Relaxed structures: SnGe2SSe2

In SnGe2SSe2, every Sn atom was replaced by Cu, Pt or Pb. Each began in the structure of SnGe2SSe2, and the atoms and the lattice relaxed within its symmetry.

SnGe2SSe2 (P3m1), relaxed in PBEsol (our DFT code):
{"group": "P3m1", "cell": {"a": 3.955, "c": 19.83}, "sites": [["Ge", "1b", "1/3", "2/3", 0.509], ["Ge", "1b", "1/3", "2/3", 0.9953], ["Ge", "1c", "2/3", "1/3", 0.1575], ["Ge", "1c", "2/3", "1/3", 0.6578], ["S", "1a", 0, 0, 0.5932], ["S", "1b", "1/3", "2/3", 0.7427], ["Se", "1a", 0, 0, 0.0853], ["Se", "1b", "1/3", "2/3", 0.2472], ["Se", "1c", "2/3", "1/3", 0.4364], ["Se", "1c", "2/3", "1/3", 0.923], ["Sn", "1a", 0, 0, 0.3327], ["Sn", "1a", 0, 0, 0.8198]]}

SnGe2SSe2 (P3m1), relaxed in SOGGA11 (VASP):
{"group": "P3m1", "cell": {"a": 3.922, "c": 19.351}, "sites": [["Ge", "1b", "1/3", "2/3", 0.5153], ["Ge", "1b", "1/3", "2/3", 0.9997], ["Ge", "1c", "2/3", "1/3", 0.1612], ["Ge", "1c", "2/3", "1/3", 0.6611], ["S", "1a", 0, 0, 0.5887], ["S", "1b", "1/3", "2/3", 0.736], ["Se", "1a", 0, 0, 0.0809], ["Se", "1b", "1/3", "2/3", 0.2427], ["Se", "1c", "2/3", "1/3", 0.4344], ["Se", "1c", "2/3", "1/3", 0.919], ["Sn", "1a", 0, 0, 0.3381], ["Sn", "1a", 0, 0, 0.8229]]}

SnGe2SSe2 (P3m1), relaxed in optB88-vdW (CP2K):
{"group": "P3m1", "cell": {"a": 4.052, "c": 21.317}, "sites": [["Ge", "1b", "1/3", "2/3", 0.5036], ["Ge", "1b", "1/3", "2/3", 0.9914], ["Ge", "1c", "2/3", "1/3", 0.154], ["Ge", "1c", "2/3", "1/3", 0.6543], ["S", "1a", 0, 0, 0.5971], ["S", "1b", "1/3", "2/3", 0.7478], ["Se", "1a", 0, 0, 0.0896], ["Se", "1b", "1/3", "2/3", 0.2519], ["Se", "1c", "2/3", "1/3", 0.4388], ["Se", "1c", "2/3", "1/3", 0.927], ["Sn", "1a", 0, 0, 0.328], ["Sn", "1a", 0, 0, 0.8164]]}

CuGe2SSe2 (P3m1), unstable to distortion according to a learned potential, relaxed in SOGGA11 (VASP):
{"group": "P3m1", "cell": {"a": 3.728, "c": 18.137}, "sites": [["Cu", "1a", 0, 0, 0.3391], ["Cu", "1a", 0, 0, 0.8209], ["Ge", "1b", "1/3", "2/3", 0.505], ["Ge", "1b", "1/3", "2/3", 0.9887], ["Ge", "1c", "2/3", "1/3", 0.1722], ["Ge", "1c", "2/3", "1/3", 0.672], ["S", "1a", 0, 0, 0.5884], ["S", "1b", "1/3", "2/3", 0.7528], ["Se", "1a", 0, 0, 0.0816], ["Se", "1b", "1/3", "2/3", 0.2603], ["Se", "1c", "2/3", "1/3", 0.417], ["Se", "1c", "2/3", "1/3", 0.9021]]}

PtGe2SSe2 (P3m1), unstable to distortion according to a learned potential, relaxed in SOGGA11 (VASP):
{"group": "P3m1", "cell": {"a": 3.808, "c": 17.642}, "sites": [["Ge", "1b", "1/3", "2/3", 0.5072], ["Ge", "1b", "1/3", "2/3", 0.9884], ["Ge", "1c", "2/3", "1/3", 0.1714], ["Ge", "1c", "2/3", "1/3", 0.6728], ["Pt", "1a", 0, 0, 0.3402], ["Pt", "1a", 0, 0, 0.8209], ["S", "1a", 0, 0, 0.5882], ["S", "1b", "1/3", "2/3", 0.7521], ["Se", "1a", 0, 0, 0.0806], ["Se", "1b", "1/3", "2/3", 0.2617], ["Se", "1c", "2/3", "1/3", 0.4169], ["Se", "1c", "2/3", "1/3", 0.8996]]}

PtGe2SSe2 (P3m1), unstable to distortion according to a learned potential, relaxed in optB88-vdW (CP2K):
{"group": "P3m1", "cell": {"a": 3.905, "c": 19.154}, "sites": [["Ge", "1b", "1/3", "2/3", 0.5147], ["Ge", "1b", "1/3", "2/3", 0.9796], ["Ge", "1c", "2/3", "1/3", 0.1631], ["Ge", "1c", "2/3", "1/3", 0.6827], ["Pt", "1a", 0, 0, 0.3399], ["Pt", "1a", 0, 0, 0.8169], ["S", "1a", 0, 0, 0.5853], ["S", "1b", "1/3", "2/3", 0.754], ["Se", "1a", 0, 0, 0.0858], ["Se", "1b", "1/3", "2/3", 0.2713], ["Se", "1c", "2/3", "1/3", 0.4086], ["Se", "1c", "2/3", "1/3", 0.898]]}

PbGe2SSe2 (P3m1), relaxed in SOGGA11 (VASP):
{"group": "P3m1", "cell": {"a": 3.95, "c": 19.7}, "sites": [["Ge", "1b", "1/3", "2/3", 0.0023], ["Ge", "1b", "1/3", "2/3", 0.5168], ["Ge", "1c", "2/3", "1/3", 0.1594], ["Ge", "1c", "2/3", "1/3", 0.6592], ["Pb", "1a", 0, 0, 0.3377], ["Pb", "1a", 0, 0, 0.8237], ["S", "1a", 0, 0, 0.5881], ["S", "1b", "1/3", "2/3", 0.7311], ["Se", "1a", 0, 0, 0.0811], ["Se", "1b", "1/3", "2/3", 0.2376], ["Se", "1c", "2/3", "1/3", 0.4386], ["Se", "1c", "2/3", "1/3", 0.9244]]}

PbGe2SSe2 (P3m1), relaxed in optB88-vdW (CP2K):
{"group": "P3m1", "cell": {"a": 4.097, "c": 21.196}, "sites": [["Ge", "1b", "1/3", "2/3", 0.5062], ["Ge", "1b", "1/3", "2/3", 0.9943], ["Ge", "1c", "2/3", "1/3", 0.1542], ["Ge", "1c", "2/3", "1/3", 0.6544], ["Pb", "1a", 0, 0, 0.3286], ["Pb", "1a", 0, 0, 0.817], ["S", "1a", 0, 0, 0.5961], ["S", "1b", "1/3", "2/3", 0.7432], ["Se", "1a", 0, 0, 0.0889], ["Se", "1b", "1/3", "2/3", 0.2472], ["Se", "1c", "2/3", "1/3", 0.4408], ["Se", "1c", "2/3", "1/3", 0.9292]]}
